Relaxed structures: HfSe2

A uniaxial stress strained HfSe2 along [1-100]. Positive strain is tensile. The atoms and the rest of the lattice relaxed, so that the only stress is the imposed one.

HfSe2 (P-3m1), relaxed in vdW-DF3-opt1 (Quantum ESPRESSO):
{"group": "P-3m1", "cell": {"a": 3.724, "c": 6.122}, "sites": [["Hf", "1a", 0, 0, 0], ["Se", "2d", "1/3", "2/3", 0.2556]]}

HfSe2 (P-3m1), -1.6% uniaxial strain along [1-100], relaxed in HSE06+D3 (VASP):
{"group": "C2/m", "cell": {"a": 6.369, "b": 3.749, "c": 6.348, "beta": 90.36}, "sites": [["Hf", "2a", 0, 0, 0], ["Se", "4i", 0.1667, 0.5, 0.2467]]}

HfSe2 (P-3m1), -1.6% uniaxial strain along [1-100], relaxed in rVV10 (our DFT code):
{"group": "C2/m", "cell": {"a": 6.47, "b": 3.809, "c": 6.216, "beta": 90.35}, "sites": [["Hf", "2a", 0, 0, 0], ["Se", "4i", 0.1666, 0.5, 0.2569]]}

HfSe2 (P-3m1), -1.6% uniaxial strain along [1-100], relaxed in r2SCAN+D3(BJ) (our DFT code):
{"group": "C2/m", "cell": {"a": 6.395, "b": 3.765, "c": 6.224, "beta": 90.37}, "sites": [["Hf", "2a", 0, 0, 0], ["Se", "4i", 0.1667, 0.5, 0.2517]]}

HfSe2 (P-3m1), -1.6% uniaxial strain along [1-100], relaxed in LDA (GPAW):
{"group": "C2/m", "cell": {"a": 6.25, "b": 3.678, "c": 5.982, "beta": 90.27}, "sites": [["Hf", "2a", 0, 0, 0], ["Se", "4i", 0.166, 0.5, 0.2641]]}

HfSe2 (P-3m1), -1.6% uniaxial strain along [1-100], relaxed in vdW-DF3-opt1 (Quantum ESPRESSO):
{"group": "C2/m", "cell": {"a": 6.346, "b": 3.736, "c": 6.137, "beta": 90.35}, "sites": [["Hf", "2a", 0, 0, 0], ["Se", "4i", 0.1665, 0.5, 0.2567]]}

HfSe2 (P-3m1), -1.6% uniaxial strain along [1-100], relaxed in rev-vdW-DF2 (CP2K):
{"group": "C2/m", "cell": {"a": 6.374, "b": 3.753, "c": 6.183, "beta": 90.41}, "sites": [["Hf", "2a", 0, 0, 0], ["Se", "4i", 0.1669, 0.5, 0.257]]}

HfSe2 (P-3m1), -0.8% uniaxial strain along [1-100], relaxed in HSE06+D3 (VASP):
{"group": "C2/m", "cell": {"a": 6.421, "b": 3.742, "c": 6.341, "beta": 90.17}, "sites": [["Hf", "2a", 0, 0, 0], ["Se", "4i", 0.1667, 0.5, 0.2462]]}

HfSe2 (P-3m1), -0.8% uniaxial strain along [1-100], relaxed in rVV10 (our DFT code):
{"group": "C2/m", "cell": {"a": 6.522, "b": 3.802, "c": 6.206, "beta": 90.16}, "sites": [["Hf", "2a", 0, 0, 0], ["Se", "4i", 0.1666, 0.5, 0.2565]]}

HfSe2 (P-3m1), -0.8% uniaxial strain along [1-100], relaxed in r2SCAN+D3(BJ) (our DFT code):
{"group": "C2/m", "cell": {"a": 6.447, "b": 3.758, "c": 6.216, "beta": 90.17}, "sites": [["Hf", "2a", 0, 0, 0], ["Se", "4i", 0.1667, 0.5, 0.2512]]}

HfSe2 (P-3m1), -0.8% uniaxial strain along [1-100], relaxed in LDA (GPAW):
{"group": "C2/m", "cell": {"a": 6.3, "b": 3.673, "c": 5.976, "beta": 90.15}, "sites": [["Hf", "2a", 0, 0, 0], ["Se", "4i", 0.1664, 0.5, 0.2634]]}

HfSe2 (P-3m1), -0.8% uniaxial strain along [1-100], relaxed in vdW-DF3-opt1 (Quantum ESPRESSO):
{"group": "C2/m", "cell": {"a": 6.398, "b": 3.729, "c": 6.129, "beta": 90.15}, "sites": [["Hf", "2a", 0, 0, 0], ["Se", "4i", 0.1665, 0.5, 0.2561]]}

HfSe2 (P-3m1), -0.8% uniaxial strain along [1-100], relaxed in rev-vdW-DF2 (CP2K):
{"group": "C2/m", "cell": {"a": 6.426, "b": 3.746, "c": 6.175, "beta": 90.19}, "sites": [["Hf", "2a", 0, 0, 0], ["Se", "4i", 0.1667, 0.5, 0.2566]]}

HfSe2 (P-3m1), +0.8% uniaxial strain along [1-100], relaxed in HSE06+D3 (VASP):
{"group": "C2/m", "cell": {"a": 6.524, "b": 3.731, "c": 6.327, "beta": 90.14}, "sites": [["Hf", "2a", 0, 0, 0], ["Se", "4i", 0.1668, 0.5, 0.755]]}

HfSe2 (P-3m1), +0.8% uniaxial strain along [1-100], relaxed in rVV10 (our DFT code):
{"group": "C2/m", "cell": {"a": 6.628, "b": 3.79, "c": 6.188, "beta": 90.15}, "sites": [["Hf", "2a", 0, 0, 0], ["Se", "4i", 0.1667, 0.5, 0.7444]]}

HfSe2 (P-3m1), +0.8% uniaxial strain along [1-100], relaxed in r2SCAN+D3(BJ) (our DFT code):
{"group": "C2/m", "cell": {"a": 6.551, "b": 3.747, "c": 6.198, "beta": 90.15}, "sites": [["Hf", "2a", 0, 0, 0], ["Se", "4i", 0.1667, 0.5, 0.7497]]}

HfSe2 (P-3m1), +0.8% uniaxial strain along [1-100], relaxed in LDA (GPAW):
{"group": "C2/m", "cell": {"a": 6.402, "b": 3.661, "c": 5.962, "beta": 90.13}, "sites": [["Hf", "2a", 0, 0, 0], ["Se", "4i", 0.1669, 0.5, 0.7378]]}

HfSe2 (P-3m1), +0.8% uniaxial strain along [1-100], relaxed in vdW-DF3-opt1 (Quantum ESPRESSO):
{"group": "C2/m", "cell": {"a": 6.501, "b": 3.718, "c": 6.113, "beta": 90.15}, "sites": [["Hf", "2a", 0, 0, 0], ["Se", "4i", 0.1668, 0.5, 0.7449]]}

HfSe2 (P-3m1), +0.8% uniaxial strain along [1-100], relaxed in rev-vdW-DF2 (CP2K):
{"group": "C2/m", "cell": {"a": 6.529, "b": 3.734, "c": 6.155, "beta": 90.16}, "sites": [["Hf", "2a", 0, 0, 0], ["Se", "4i", 0.1667, 0.5, 0.7441]]}

HfSe2 (P-3m1), +1.6% uniaxial strain along [1-100], relaxed in HSE06+D3 (VASP):
{"group": "C2/m", "cell": {"a": 6.576, "b": 3.726, "c": 6.316, "beta": 90.25}, "sites": [["Hf", "2a", 0, 0, 0], ["Se", "4i", 0.167, 0.5, 0.7554]]}

HfSe2 (P-3m1), +1.6% uniaxial strain along [1-100], relaxed in rVV10 (our DFT code):
{"group": "C2/m", "cell": {"a": 6.68, "b": 3.785, "c": 6.177, "beta": 90.28}, "sites": [["Hf", "2a", 0, 0, 0], ["Se", "4i", 0.1668, 0.5, 0.7448]]}

HfSe2 (P-3m1), +1.6% uniaxial strain along [1-100], relaxed in r2SCAN+D3(BJ) (our DFT code):
{"group": "C2/m", "cell": {"a": 6.603, "b": 3.742, "c": 6.189, "beta": 90.28}, "sites": [["Hf", "2a", 0, 0, 0], ["Se", "4i", 0.1669, 0.5, 0.7502]]}

HfSe2 (P-3m1), +1.6% uniaxial strain along [1-100], relaxed in LDA (GPAW):
{"group": "C2/m", "cell": {"a": 6.453, "b": 3.656, "c": 5.954, "beta": 90.24}, "sites": [["Hf", "2a", 0, 0, 0], ["Se", "4i", 0.1672, 0.5, 0.7384]]}

HfSe2 (P-3m1), +1.6% uniaxial strain along [1-100], relaxed in vdW-DF3-opt1 (Quantum ESPRESSO):
{"group": "C2/m", "cell": {"a": 6.553, "b": 3.713, "c": 6.103, "beta": 90.29}, "sites": [["Hf", "2a", 0, 0, 0], ["Se", "4i", 0.1669, 0.5, 0.7454]]}

HfSe2 (P-3m1), +1.6% uniaxial strain along [1-100], relaxed in r2SCAN+rVV10 (VASP):
{"group": "C2/m", "cell": {"a": 6.599, "b": 3.739, "c": 6.188, "beta": 90.29}, "sites": [["Hf", "2a", 0, 0, 0], ["Se", "4i", 0.1668, 0.5, 0.7503]]}

HfSe2 (P-3m1), +1.6% uniaxial strain along [1-100], relaxed in rev-vdW-DF2 (CP2K):
{"group": "C2/m", "cell": {"a": 6.581, "b": 3.729, "c": 6.144, "beta": 90.3}, "sites": [["Hf", "2a", 0, 0, 0], ["Se", "4i", 0.1667, 0.5, 0.7445]]}

HfSe2 (P-3m1), +1.6% uniaxial strain along [1-100], other dimensions held, relaxed in HSE06+D3 (VASP):
{"group": "C2/m", "cell": {"a": 6.576, "b": 3.737, "c": 6.335, "beta": 90.0}, "sites": [["Hf", "2a", 0, 0, 0], ["Se", "4i", 0.1677, 0.5, 0.7564]]}

HfSe2 (P-3m1), +1.6% uniaxial strain along [1-100], other dimensions held, relaxed in rVV10 (our DFT code):
{"group": "C2/m", "cell": {"a": 6.68, "b": 3.796, "c": 6.198, "beta": 90.0}, "sites": [["Hf", "2a", 0, 0, 0], ["Se", "4i", 0.1677, 0.5, 0.7459]]}

HfSe2 (P-3m1), +1.6% uniaxial strain along [1-100], other dimensions held, relaxed in r2SCAN+D3(BJ) (our DFT code):
{"group": "C2/m", "cell": {"a": 6.603, "b": 3.752, "c": 6.206, "beta": 90.0}, "sites": [["Hf", "2a", 0, 0, 0], ["Se", "4i", 0.1677, 0.5, 0.7512]]}

HfSe2 (P-3m1), +1.6% uniaxial strain along [1-100], other dimensions held, relaxed in LDA (GPAW):
{"group": "C2/m", "cell": {"a": 6.453, "b": 3.667, "c": 5.97, "beta": 90.0}, "sites": [["Hf", "2a", 0, 0, 0], ["Se", "4i", 0.1679, 0.5, 0.7393]]}

HfSe2 (P-3m1), +1.6% uniaxial strain along [1-100], other dimensions held, relaxed in vdW-DF3-opt1 (Quantum ESPRESSO):
{"group": "C2/m", "cell": {"a": 6.553, "b": 3.724, "c": 6.122, "beta": 90.0}, "sites": [["Hf", "2a", 0, 0, 0], ["Se", "4i", 0.1678, 0.5, 0.7465]]}

HfSe2 (P-3m1), +1.6% uniaxial strain along [1-100], other dimensions held, relaxed in rev-vdW-DF2 (CP2K):
{"group": "C2/m", "cell": {"a": 6.581, "b": 3.74, "c": 6.165, "beta": 90.0}, "sites": [["Hf", "2a", 0, 0, 0], ["Se", "4i", 0.1677, 0.5, 0.7456]]}
